Magnetic moments of Rb2InCrF6 (Fm-3m)

The starting structure is that of Cs2MoTlF6 (Fm-3m), with Mo replaced by Cr, Tl replaced by In, and Cs replaced by Rb.

VASP relaxed the atoms and the lattice in PBE+U, with PBE PAW potentials (F, Cr_pv, Rb_sv, In_d), a 520 eV cutoff, Gaussian smearing of 0.05 eV, U = 3.7 eV on Cr d and 4×4×4 k-points along the computed cell's own vectors. r2SCAN was run once at that geometry, with no U, from the same starting spins. Its potential for Cr has the 3p shell in the core. The spins are collinear and spin–orbit coupling is left out, so no moment has an orbital part. An atom's moment is the part within a sphere round it, so the atoms' moments needn't add up to the cell's. In a test, such moments on V to Ni lay typically 0.2 to 0.4 μB from measured ordered moments. In a test, a search of spin orders like the one below ended with antiparallel spins for three in four known antiferromagnets, and with parallel ones for seven in eight ferromagnets.

Computing times, on virtual CPUs of a shared server
Method | k-points | Work | Runs | Total CPU time
PBE+U (VASP) | 4×4×4 | 1 cell of 20 atoms, relaxed | 8 | 2.9 h
r2SCAN (VASP) | 4×4×4 | 1 cell of 20 atoms, fixed geometry | 1 | 68 min
A total includes any relaxation, mostly from another method's geometry, and further runs for band edges, spin states, other properties or references, whose cells and meshes can differ.

A machine-learned potential finds that the relaxed structure, once disturbed, distorts and gains about 6 meV per atom or more. The PBE+U formation energy is against the pure elements, each relaxed by the same method but with no U on Cr. It includes the fitted corrections of Wang et al. (2021) that the Materials Project uses: −0.462 eV for each F and −1.999 eV for each Cr. In a test on known compounds, such values lay typically 0.05 eV per atom from measured enthalpies, and over 0.18 in one case of ten. It doesn't show whether the crystal is stable against other compounds.

The crystal is cubic (Fm-3m). Its 20-atom cell in extended XYZ format, in Å:
20
Lattice="0 4.5585 4.5585 4.5585 -4.5585 0 9.117 4.5585 -4.5585" pbc="T T T"
F 4.558 0 2.597
F 4.558 2.597 0
F 4.558 -2.597 0
F 1.962 0 0
F 4.558 4.558 1.962
F 7.155 0 0
F 9.117 0 -1.962
F 9.117 7.155 0
F 9.117 1.962 0
F 6.52 4.558 0
F 9.117 4.558 -2.597
F 11.714 4.558 0
Cr 0 0 0
Cr 4.558 4.558 0
Rb 2.279 2.279 2.279
Rb 6.838 2.279 2.279
Rb 6.838 2.279 -2.279
Rb 11.396 2.279 -2.279
In 4.558 0 0
In 9.117 4.558 0

Spin moments in μB, in the same order of atoms:
PBE+U: 0.00 0.00 0.00 0.00 0.00 0.00 0.00 0.00 0.00 0.00 0.00 0.00 2.95 −2.95 0.00 0.00 0.00 0.00 0.00 0.00
r2SCAN: 0.01 −0.01 0.01 0.01 −0.01 −0.01 −0.01 0.01 −0.01 −0.01 0.01 0.01 2.90 −2.90 0.00 0.00 0.00 0.00 0.00 0.00

Net spin moment of the 20-atom cell: PBE+U gives 0.00 μB, r2SCAN gives 0.00 μB
Formation energy: PBE+U gives −2.862 eV/atom
Volume: PBE+U gives 18.94 Å³ per atom

In PBE+U the state given has antiparallel spins that cancel, and a gap at the computed k-points. Its spins started with sizes of 4 μB on Cr. The cell was doubled to hold this order. The crystal was first relaxed from a start with parallel spins, and two other patterns of signs were then tried at that geometry. The lower lay 2 meV per atom of Cr below the first state, so it was relaxed in its turn and is the one given. The first had parallel spins, with a net moment of 6.00 μB for this cell. So small a difference leaves the true order open. The relaxation kept the symmetry of the atoms and their starting spins. Any distortions of under 0.02 Å were then averaged out.